Relaxed structures: Ti2RuNiSb2

In Ti2RuNiSb2, every Sb atom was replaced by P, As or Bi. Each began in the structure of Ti2RuNiSb2, and the atoms and the lattice relaxed within its symmetry.

Ti2RuNiSb2 (I-42d), relaxed in HSE06 (VASP):
{"group": "I-42d", "cell": {"a": 5.984, "c": 11.941}, "sites": [["Ni", "4a", 0, 0, 0], ["Ru", "4b", 0, 0, 0.5], ["Sb", "8d", 0.2377, 0.25, 0.125], ["Ti", "8d", 0.2444, 0.75, 0.625]]}

Ti2RuNiSb2 (I-42d), relaxed in PBEsol (VASP):
{"group": "I-42d", "cell": {"a": 5.982, "c": 11.928}, "sites": [["Ni", "4a", 0, 0, 0], ["Ru", "4b", 0, 0, 0.5], ["Sb", "8d", 0.2381, 0.25, 0.125], ["Ti", "8d", 0.2463, 0.75, 0.625]]}

Ti2RuNiP2 (I-42d), relaxed in PBEsol (VASP):
{"group": "I-42d", "cell": {"a": 5.58, "c": 11.116}, "sites": [["Ni", "4a", 0, 0, 0], ["P", "8d", 0.2461, 0.25, 0.125], ["Ru", "4b", 0, 0, 0.5], ["Ti", "8d", 0.239, 0.75, 0.125]]}

Ti2RuNiP2 (I-42d), relaxed in r2SCAN (VASP):
{"group": "I-42d", "cell": {"a": 5.613, "c": 11.186}, "sites": [["Ni", "4a", 0, 0, 0], ["P", "8d", 0.2454, 0.25, 0.125], ["Ru", "4b", 0, 0, 0.5], ["Ti", "8d", 0.2396, 0.75, 0.125]]}

Ti2RuNiAs2 (I-42d), relaxed in PBEsol (VASP):
{"group": "I-42d", "cell": {"a": 5.725, "c": 11.394}, "sites": [["As", "8d", 0.2409, 0.25, 0.125], ["Ni", "4a", 0, 0, 0], ["Ru", "4b", 0, 0, 0.5], ["Ti", "8d", 0.2455, 0.75, 0.125]]}

Ti2RuNiAs2 (I-42d), relaxed in r2SCAN (VASP):
{"group": "I-42d", "cell": {"a": 5.758, "c": 11.462}, "sites": [["As", "8d", 0.2403, 0.25, 0.125], ["Ni", "4a", 0, 0, 0], ["Ru", "4b", 0, 0, 0.5], ["Ti", "8d", 0.2461, 0.75, 0.125]]}

Ti2RuNiBi2 (I-42d), held on the lattice of Ti2RuNiSb2, relaxed in HSE06 (VASP):
{"group": "I-42d", "cell": {"a": 5.984, "c": 11.942}, "sites": [["Bi", "8d", 0.2322, 0.25, 0.125], ["Ni", "4a", 0, 0, 0], ["Ru", "4b", 0, 0, 0.5], ["Ti", "8d", 0.2399, 0.75, 0.625]]}

Ti2RuNiBi2 (I-42d), held on the lattice of Ti2RuNiSb2, relaxed in PBEsol (VASP):
{"group": "I-42d", "cell": {"a": 5.982, "c": 11.928}, "sites": [["Bi", "8d", 0.2328, 0.25, 0.125], ["Ni", "4a", 0, 0, 0], ["Ru", "4b", 0, 0, 0.5], ["Ti", "8d", 0.2418, 0.75, 0.625]]}

Ti2RuNiBi2 (I-42d), held on the lattice of Ti2RuNiSb2, relaxed in r2SCAN (VASP):
{"group": "I-42d", "cell": {"a": 6.022, "c": 12.01}, "sites": [["Bi", "8d", 0.2324, 0.25, 0.125], ["Ni", "4a", 0, 0, 0], ["Ru", "4b", 0, 0, 0.5], ["Ti", "8d", 0.241, 0.75, 0.625]]}
